Relaxed structures: ScCuO2

In ScCuO2, one Sc atom in 7 was replaced by Cr, Te or Pt. All runs used one cell of 28 atoms, in which the atoms and the lattice relaxed.

Cr substituting for Sc in ScCuO2 (R-3m), 1 in 7, spin-polarized, relaxed in r2SCAN (our DFT code):
{"group": "R-3", "cell": {"a": 8.415, "c": 17.037}, "sites": [["Cr", "3b", 0, 0, 0.5], ["Cu", "3a", 0, 0, 0], ["Cu", "18f", 0.0438, 0.8181, 0.6665], ["O", "6c", 0, 0, 0.1065], ["O", "18f", 0.0445, 0.8181, 0.5594], ["O", "18f", 0.0489, 0.8108, 0.7735], ["Sc", "18f", 0.0504, 0.809, 0.1662]]}

Cr substituting for Sc in ScCuO2 (R-3m), 1 in 7, spin-polarized, relaxed in PBEsol (VASP):
{"group": "R-3", "cell": {"a": 8.382, "c": 17.001}, "sites": [["Cr", "3a", 0, 0, 0], ["Cu", "3b", 0, 0, 0.5], ["Cu", "18f", 0.0427, 0.2238, 0.1666], ["O", "6c", 0, 0, 0.3936], ["O", "18f", 0.0441, 0.2254, 0.0595], ["O", "18f", 0.0491, 0.2382, 0.2736], ["Sc", "18f", 0.0507, 0.2417, 0.6661]]}

Cr substituting for Sc in ScCuO2 (R-3m), 1 in 7, spin-polarized, relaxed in PBEsol+U (our DFT code):
{"group": "R-3", "cell": {"a": 8.369, "c": 17.118}, "sites": [["Cr", "3b", 0, 0, 0.5], ["Cu", "3a", 0, 0, 0], ["Cu", "18f", 0.0426, 0.8191, 0.6665], ["O", "6c", 0, 0, 0.1069], ["O", "18f", 0.0445, 0.8173, 0.5588], ["O", "18f", 0.0489, 0.811, 0.7741], ["Sc", "18f", 0.0501, 0.8091, 0.166]]}

Cr substituting for Sc in ScCuO2 (R-3m), 1 in 7, spin-polarized, relaxed in r2SCAN+rVV10 (our DFT code):
{"group": "R-3", "cell": {"a": 8.38, "c": 17.026}, "sites": [["Cr", "3b", 0, 0, 0.5], ["Cu", "3a", 0, 0, 0], ["Cu", "18f", 0.0437, 0.8182, 0.6665], ["O", "6c", 0, 0, 0.1064], ["O", "18f", 0.0444, 0.8182, 0.5595], ["O", "18f", 0.049, 0.8108, 0.7734], ["Sc", "18f", 0.0504, 0.809, 0.1661]]}

Cr substituting for Sc in ScCuO2 (R-3m), 1 in 7, spin-polarized, relaxed in HSE06 (our DFT code):
{"group": "R-3", "cell": {"a": 8.436, "c": 17.05}, "sites": [["Cr", "3b", 0, 0, 0.5], ["Cu", "3a", 0, 0, 0], ["Cu", "18f", 0.0455, 0.816, 0.6663], ["O", "6c", 0, 0, 0.1071], ["O", "18f", 0.0448, 0.818, 0.5587], ["O", "18f", 0.049, 0.8105, 0.7739], ["Sc", "18f", 0.0503, 0.8091, 0.1664]]}

Te substituting for Sc in ScCuO2 (R-3m), 1 in 7, spin-polarized, relaxed in r2SCAN (our DFT code):
{"group": "R3", "cell": {"a": 8.668, "c": 17.024}, "sites": [["Cu", "3a", 0, 0, 0.4315], ["Cu", "9b", 0.053, 0.2418, 0.0951], ["Cu", "9b", 0.1223, 0.7186, 0.4279], ["O", "3a", 0, 0, 0.3238], ["O", "3a", 0, 0, 0.5389], ["O", "9b", 0.0463, 0.2358, 0.2027], ["O", "9b", 0.0526, 0.2591, 0.9885], ["O", "9b", 0.1227, 0.7212, 0.5352], ["O", "9b", 0.14, 0.7117, 0.3225], ["Sc", "9b", 0.0388, 0.2324, 0.5994], ["Sc", "9b", 0.1474, 0.7136, 0.9317], ["Te", "3a", 0, 0, 0.8957]]}

Te substituting for Sc in ScCuO2 (R-3m), 1 in 7, spin-polarized, relaxed in PBEsol (VASP):
{"group": "R3", "cell": {"a": 8.647, "c": 16.929}, "sites": [["Cu", "3a", 0, 0, 0.4311], ["Cu", "9b", 0.0526, 0.2394, 0.0947], ["Cu", "9b", 0.1255, 0.7188, 0.4284], ["O", "3a", 0, 0, 0.3233], ["O", "3a", 0, 0, 0.5386], ["O", "9b", 0.046, 0.2359, 0.2026], ["O", "9b", 0.0518, 0.2534, 0.9872], ["O", "9b", 0.1218, 0.7214, 0.5359], ["O", "9b", 0.1412, 0.7125, 0.3225], ["Sc", "9b", 0.0396, 0.2322, 0.5988], ["Sc", "9b", 0.1462, 0.7121, 0.9311], ["Te", "3a", 0, 0, 0.9019]]}

Te substituting for Sc in ScCuO2 (R-3m), 1 in 7, spin-polarized, relaxed in PBEsol+U (our DFT code):
{"group": "R3", "cell": {"a": 8.622, "c": 17.061}, "sites": [["Cu", "3a", 0, 0, 0.717], ["Cu", "9b", 0.0514, 0.2386, 0.3809], ["Cu", "9b", 0.1292, 0.7179, 0.7148], ["O", "3a", 0, 0, 0.6088], ["O", "3a", 0, 0, 0.825], ["O", "9b", 0.046, 0.2359, 0.4893], ["O", "9b", 0.0519, 0.2538, 0.2727], ["O", "9b", 0.1227, 0.7212, 0.8229], ["O", "9b", 0.1416, 0.7128, 0.6081], ["Sc", "9b", 0.0399, 0.2318, 0.8846], ["Sc", "9b", 0.1458, 0.7112, 0.2167], ["Te", "3a", 0, 0, 0.1933]]}

Te substituting for Sc in ScCuO2 (R-3m), 1 in 7, spin-polarized, relaxed in r2SCAN+rVV10 (our DFT code):
{"group": "R3", "cell": {"a": 8.626, "c": 17.01}, "sites": [["Cu", "3a", 0, 0, 0.4317], ["Cu", "9b", 0.0526, 0.2394, 0.0951], ["Cu", "9b", 0.1204, 0.7186, 0.4279], ["O", "3a", 0, 0, 0.3241], ["O", "3a", 0, 0, 0.539], ["O", "9b", 0.0459, 0.2357, 0.2027], ["O", "9b", 0.0521, 0.2568, 0.9884], ["O", "9b", 0.1217, 0.7215, 0.5351], ["O", "9b", 0.14, 0.7118, 0.3227], ["Sc", "9b", 0.0392, 0.2327, 0.5995], ["Sc", "9b", 0.1471, 0.7135, 0.9318], ["Te", "3a", 0, 0, 0.8946]]}

Te substituting for Sc in ScCuO2 (R-3m), 1 in 7, spin-polarized, relaxed in HSE06 (our DFT code):
{"group": "R3", "cell": {"a": 8.705, "c": 16.986}, "sites": [["Cu", "3a", 0, 0, 0.1442], ["Cu", "9b", 0.0504, 0.8002, 0.8122], ["Cu", "9b", 0.141, 0.4239, 0.1467], ["O", "3a", 0, 0, 0.0362], ["O", "3a", 0, 0, 0.2524], ["O", "9b", 0.0459, 0.8084, 0.9191], ["O", "9b", 0.0534, 0.7934, 0.7038], ["O", "9b", 0.1265, 0.4069, 0.2544], ["O", "9b", 0.1445, 0.4307, 0.0387], ["Sc", "9b", 0.0448, 0.8128, 0.3112], ["Sc", "9b", 0.1411, 0.435, 0.6432], ["Te", "3a", 0, 0, 0.6639]]}

Pt substituting for Sc in ScCuO2 (R-3m), 1 in 7, spin-polarized, relaxed in r2SCAN (our DFT code):
{"group": "R-3", "cell": {"a": 8.484, "c": 17.138}, "sites": [["Cu", "3b", 0, 0, 0.5], ["Cu", "18f", 0.0467, 0.2354, 0.168], ["O", "6c", 0, 0, 0.3935], ["O", "18f", 0.047, 0.237, 0.2744], ["O", "18f", 0.048, 0.2425, 0.0621], ["Pt", "3a", 0, 0, 0], ["Sc", "18f", 0.0481, 0.2388, 0.666]]}

Pt substituting for Sc in ScCuO2 (R-3m), 1 in 7, spin-polarized, relaxed in PBEsol (VASP):
{"group": "R-3", "cell": {"a": 8.447, "c": 17.117}, "sites": [["Cu", "3a", 0, 0, 0], ["Cu", "18f", 0.0463, 0.8124, 0.6683], ["O", "6c", 0, 0, 0.1064], ["O", "18f", 0.047, 0.8103, 0.7746], ["O", "18f", 0.0473, 0.8066, 0.5625], ["Pt", "3b", 0, 0, 0.5], ["Sc", "18f", 0.0485, 0.8092, 0.1657]]}

Pt substituting for Sc in ScCuO2 (R-3m), 1 in 7, spin-polarized, relaxed in PBEsol+U (our DFT code):
{"group": "R-3", "cell": {"a": 8.416, "c": 17.251}, "sites": [["Cu", "3b", 0, 0, 0.5], ["Cu", "18f", 0.0457, 0.2327, 0.1683], ["O", "6c", 0, 0, 0.3931], ["O", "18f", 0.0471, 0.2368, 0.2752], ["O", "18f", 0.0471, 0.2395, 0.0616], ["Pt", "3a", 0, 0, 0], ["Sc", "18f", 0.0483, 0.239, 0.6657]]}

Pt substituting for Sc in ScCuO2 (R-3m), 1 in 7, spin-polarized, relaxed in r2SCAN+rVV10 (our DFT code):
{"group": "R-3", "cell": {"a": 8.444, "c": 17.135}, "sites": [["Cu", "3b", 0, 0, 0.5], ["Cu", "18f", 0.0464, 0.2348, 0.1681], ["O", "6c", 0, 0, 0.3937], ["O", "18f", 0.0469, 0.2368, 0.2744], ["O", "18f", 0.0478, 0.2422, 0.0624], ["Pt", "3a", 0, 0, 0], ["Sc", "18f", 0.0483, 0.239, 0.6658]]}
